Relaxed structures: Ga5Al3TeSe7

Biaxial strain was applied to Ga5Al3TeSe7 in the (0001) plane. Positive strain is tensile. Indices refer to the conventional cell of the ordered crystal (P3m1). The atoms and the rest of the lattice relaxed, so that the only stress is the imposed one.

Ga5Al3TeSe7 (P3m1), relaxed in HSE06+D3 (VASP):
{"group": "P3m1", "cell": {"a": 3.792, "c": 33.236}, "sites": [["Al", "1a", 0, 0, 0.0388], ["Al", "1a", 0, 0, 0.5432], ["Al", "1a", 0, 0, 0.9616], ["Ga", "1a", 0, 0, 0.4686], ["Ga", "1b", "1/3", "2/3", 0.2107], ["Ga", "1b", "1/3", "2/3", 0.2845], ["Ga", "1c", "2/3", "1/3", 0.7153], ["Ga", "1c", "2/3", "1/3", 0.7891], ["Se", "1a", 0, 0, 0.1765], ["Se", "1a", 0, 0, 0.3187], ["Se", "1a", 0, 0, 0.6811], ["Se", "1a", 0, 0, 0.8233], ["Se", "1b", "1/3", "2/3", 0.5766], ["Se", "1c", "2/3", "1/3", 0.0724], ["Se", "1c", "2/3", "1/3", 0.928], ["Te", "1b", "1/3", "2/3", 0.4267]]}

Ga5Al3TeSe7 (P3m1), relaxed in rev-vdW-DF2 (VASP):
{"group": "P3m1", "cell": {"a": 3.822, "c": 32.513}, "sites": [["Al", "1a", 0, 0, 0.04], ["Al", "1a", 0, 0, 0.5445], ["Al", "1a", 0, 0, 0.9607], ["Ga", "1a", 0, 0, 0.4681], ["Ga", "1b", "1/3", "2/3", 0.2098], ["Ga", "1b", "1/3", "2/3", 0.2852], ["Ga", "1c", "2/3", "1/3", 0.714], ["Ga", "1c", "2/3", "1/3", 0.7894], ["Se", "1a", 0, 0, 0.1739], ["Se", "1a", 0, 0, 0.3212], ["Se", "1a", 0, 0, 0.6781], ["Se", "1a", 0, 0, 0.8253], ["Se", "1b", "1/3", "2/3", 0.5794], ["Se", "1c", "2/3", "1/3", 0.0751], ["Se", "1c", "2/3", "1/3", 0.9256], ["Te", "1b", "1/3", "2/3", 0.4246]]}

Ga5Al3TeSe7 (P3m1), -0.75% biaxial strain in the (0001) plane, relaxed in HSE06+D3 (VASP):
{"group": "P3m1", "cell": {"a": 3.764, "c": 33.345}, "sites": [["Al", "1a", 0, 0, 0.0388], ["Al", "1a", 0, 0, 0.543], ["Al", "1a", 0, 0, 0.9617], ["Ga", "1a", 0, 0, 0.4686], ["Ga", "1b", "1/3", "2/3", 0.2108], ["Ga", "1b", "1/3", "2/3", 0.2842], ["Ga", "1c", "2/3", "1/3", 0.7156], ["Ga", "1c", "2/3", "1/3", 0.7891], ["Se", "1a", 0, 0, 0.1762], ["Se", "1a", 0, 0, 0.3187], ["Se", "1a", 0, 0, 0.6811], ["Se", "1a", 0, 0, 0.8236], ["Se", "1b", "1/3", "2/3", 0.5767], ["Se", "1c", "2/3", "1/3", 0.0726], ["Se", "1c", "2/3", "1/3", 0.9279], ["Te", "1b", "1/3", "2/3", 0.4265]]}

Ga5Al3TeSe7 (P3m1), -0.75% biaxial strain in the (0001) plane, relaxed in rev-vdW-DF2 (VASP):
{"group": "P3m1", "cell": {"a": 3.793, "c": 32.658}, "sites": [["Al", "1a", 0, 0, 0.0398], ["Al", "1a", 0, 0, 0.5443], ["Al", "1a", 0, 0, 0.9608], ["Ga", "1a", 0, 0, 0.4683], ["Ga", "1b", "1/3", "2/3", 0.2101], ["Ga", "1b", "1/3", "2/3", 0.2851], ["Ga", "1c", "2/3", "1/3", 0.7142], ["Ga", "1c", "2/3", "1/3", 0.7893], ["Se", "1a", 0, 0, 0.1739], ["Se", "1a", 0, 0, 0.3213], ["Se", "1a", 0, 0, 0.6781], ["Se", "1a", 0, 0, 0.8254], ["Se", "1b", "1/3", "2/3", 0.5794], ["Se", "1c", "2/3", "1/3", 0.0751], ["Se", "1c", "2/3", "1/3", 0.9254], ["Te", "1b", "1/3", "2/3", 0.4246]]}

Ga5Al3TeSe7 (P3m1), -1.5% biaxial strain in the (0001) plane, relaxed in HSE06+D3 (VASP):
{"group": "P3m1", "cell": {"a": 3.736, "c": 33.488}, "sites": [["Al", "1a", 0, 0, 0.0386], ["Al", "1a", 0, 0, 0.5429], ["Al", "1a", 0, 0, 0.9619], ["Ga", "1a", 0, 0, 0.4688], ["Ga", "1b", "1/3", "2/3", 0.2111], ["Ga", "1b", "1/3", "2/3", 0.2842], ["Ga", "1c", "2/3", "1/3", 0.7155], ["Ga", "1c", "2/3", "1/3", 0.7887], ["Se", "1a", 0, 0, 0.1763], ["Se", "1a", 0, 0, 0.319], ["Se", "1a", 0, 0, 0.6808], ["Se", "1a", 0, 0, 0.8234], ["Se", "1b", "1/3", "2/3", 0.5768], ["Se", "1c", "2/3", "1/3", 0.0727], ["Se", "1c", "2/3", "1/3", 0.9278], ["Te", "1b", "1/3", "2/3", 0.4265]]}

Ga5Al3TeSe7 (P3m1), -1.5% biaxial strain in the (0001) plane, relaxed in rev-vdW-DF2 (VASP):
{"group": "P3m1", "cell": {"a": 3.764, "c": 32.803}, "sites": [["Al", "1a", 0, 0, 0.0396], ["Al", "1a", 0, 0, 0.544], ["Al", "1a", 0, 0, 0.9609], ["Ga", "1a", 0, 0, 0.4684], ["Ga", "1b", "1/3", "2/3", 0.2104], ["Ga", "1b", "1/3", "2/3", 0.2851], ["Ga", "1c", "2/3", "1/3", 0.7144], ["Ga", "1c", "2/3", "1/3", 0.7891], ["Se", "1a", 0, 0, 0.174], ["Se", "1a", 0, 0, 0.3215], ["Se", "1a", 0, 0, 0.6781], ["Se", "1a", 0, 0, 0.8254], ["Se", "1b", "1/3", "2/3", 0.5794], ["Se", "1c", "2/3", "1/3", 0.0752], ["Se", "1c", "2/3", "1/3", 0.9253], ["Te", "1b", "1/3", "2/3", 0.4244]]}

Ga5Al3TeSe7 (P3m1), -2.25% biaxial strain in the (0001) plane, relaxed in HSE06+D3 (VASP):
{"group": "P3m1", "cell": {"a": 3.707, "c": 33.758}, "sites": [["Al", "1a", 0, 0, 0.0384], ["Al", "1a", 0, 0, 0.5424], ["Al", "1a", 0, 0, 0.9622], ["Ga", "1a", 0, 0, 0.4689], ["Ga", "1b", "1/3", "2/3", 0.2115], ["Ga", "1b", "1/3", "2/3", 0.2841], ["Ga", "1c", "2/3", "1/3", 0.7159], ["Ga", "1c", "2/3", "1/3", 0.7884], ["Se", "1a", 0, 0, 0.1766], ["Se", "1a", 0, 0, 0.319], ["Se", "1a", 0, 0, 0.681], ["Se", "1a", 0, 0, 0.8233], ["Se", "1b", "1/3", "2/3", 0.5764], ["Se", "1c", "2/3", "1/3", 0.0726], ["Se", "1c", "2/3", "1/3", 0.9279], ["Te", "1b", "1/3", "2/3", 0.4264]]}

Ga5Al3TeSe7 (P3m1), -2.25% biaxial strain in the (0001) plane, relaxed in rev-vdW-DF2 (VASP):
{"group": "P3m1", "cell": {"a": 3.735, "c": 32.94}, "sites": [["Al", "1a", 0, 0, 0.0394], ["Al", "1a", 0, 0, 0.5437], ["Al", "1a", 0, 0, 0.9611], ["Ga", "1a", 0, 0, 0.4685], ["Ga", "1b", "1/3", "2/3", 0.2106], ["Ga", "1b", "1/3", "2/3", 0.2849], ["Ga", "1c", "2/3", "1/3", 0.7146], ["Ga", "1c", "2/3", "1/3", 0.789], ["Se", "1a", 0, 0, 0.174], ["Se", "1a", 0, 0, 0.3215], ["Se", "1a", 0, 0, 0.678], ["Se", "1a", 0, 0, 0.8256], ["Se", "1b", "1/3", "2/3", 0.5794], ["Se", "1c", "2/3", "1/3", 0.0753], ["Se", "1c", "2/3", "1/3", 0.9252], ["Te", "1b", "1/3", "2/3", 0.4243]]}

Ga5Al3TeSe7 (P3m1), -2.25% biaxial strain in the (0001) plane, other dimensions held, relaxed in HSE06+D3 (VASP):
{"group": "P3m1", "cell": {"a": 3.707, "c": 33.248}, "sites": [["Al", "1a", 0, 0, 0.0388], ["Al", "1a", 0, 0, 0.5432], ["Al", "1a", 0, 0, 0.9615], ["Ga", "1a", 0, 0, 0.4687], ["Ga", "1b", "1/3", "2/3", 0.211], ["Ga", "1b", "1/3", "2/3", 0.2846], ["Ga", "1c", "2/3", "1/3", 0.7152], ["Ga", "1c", "2/3", "1/3", 0.7888], ["Se", "1a", 0, 0, 0.1757], ["Se", "1a", 0, 0, 0.32], ["Se", "1a", 0, 0, 0.6799], ["Se", "1a", 0, 0, 0.8241], ["Se", "1b", "1/3", "2/3", 0.5777], ["Se", "1c", "2/3", "1/3", 0.0734], ["Se", "1c", "2/3", "1/3", 0.9268], ["Te", "1b", "1/3", "2/3", 0.4257]]}

Ga5Al3TeSe7 (P3m1), -2.25% biaxial strain in the (0001) plane, other dimensions held, relaxed in rev-vdW-DF2 (VASP):
{"group": "P3m1", "cell": {"a": 3.735, "c": 32.511}, "sites": [["Al", "1a", 0, 0, 0.0399], ["Al", "1a", 0, 0, 0.5442], ["Al", "1a", 0, 0, 0.9607], ["Ga", "1a", 0, 0, 0.4681], ["Ga", "1b", "1/3", "2/3", 0.21], ["Ga", "1b", "1/3", "2/3", 0.2851], ["Ga", "1c", "2/3", "1/3", 0.7143], ["Ga", "1c", "2/3", "1/3", 0.7894], ["Se", "1a", 0, 0, 0.1731], ["Se", "1a", 0, 0, 0.3222], ["Se", "1a", 0, 0, 0.6773], ["Se", "1a", 0, 0, 0.8264], ["Se", "1b", "1/3", "2/3", 0.5802], ["Se", "1c", "2/3", "1/3", 0.0762], ["Se", "1c", "2/3", "1/3", 0.9245], ["Te", "1b", "1/3", "2/3", 0.4234]]}
